HfSn2GeO8 (Immm)

The starting structure is that of SnO2 (Imma), with 1/4 of the Sn replaced by Hf and 1/4 of the Sn replaced by Ge in one ordered arrangement.

Structure relaxed by PBEsol in the program GPAW. Also run on that structure: TPSS (VASP). Relaxed separately: the machine-learned potential SevenNet-l3i5.

Computing times, on virtual CPUs of a shared server
Method | k-points | One run
PBEsol (GPAW) | 7×7×7 | 8.2 min on 8 CPUs
TPSS (VASP) | 7×7×7 | not given
SevenNet-l3i5 | n/a | 1.2 s on 1 CPU
One run is the wall time to compute the 12-atom cell from scratch, at fixed geometry with those k-points, plus any analysis of its bands, orbitals and charges, which differs between methods.

data_HfSn2GeO8
_symmetry_space_group_name_H-M 'Immm'
_symmetry_Int_Tables_number 71
_cell_length_a 6.279
_cell_length_b 6.636
_cell_length_c 6.685
_cell_angle_alpha 90
_cell_angle_beta 90
_cell_angle_gamma 90
loop_
_atom_site_label
_atom_site_fract_x
_atom_site_fract_y
_atom_site_fract_z
O1 0.5 0 0.201
O2 0.2315 0.3124 0
O3 0 0 0.1962
Ge1 0 0.5 0
Sn1 0.2475 0 0
Hf1 0 0 0.5

Hf has 6 O at 2.03 to 2.10 Å; Sn has 6 O at 2.03 to 2.08 Å; Ge has 6 O at 1.91 to 2.00 Å.

Band gap (eV): PBEsol gives 1.43, TPSS gives 1.62
Formation energy (eV/atom): PBEsol gives −2.146
Volume per atom (Å³): PBEsol gives 11.61, SevenNet-l3i5 gives 11.97
Bulk modulus (GPa): SevenNet-l3i5 gives 184
Harmonic-mean electron mass (m_e): PBEsol gives 0.258
Harmonic-mean hole mass (m_e): PBEsol gives 1.59

In PBEsol the gap is direct; the valence edge is mainly O p; the conduction edge is mainly O s, Ge s and Sn s. Local-orbital vdW-DF-cx in the program SIESTA disagrees on the band gap, giving 0.97 eV.

At 0 K, SevenNet-l3i5 finds no imaginary vibration at the zone centre.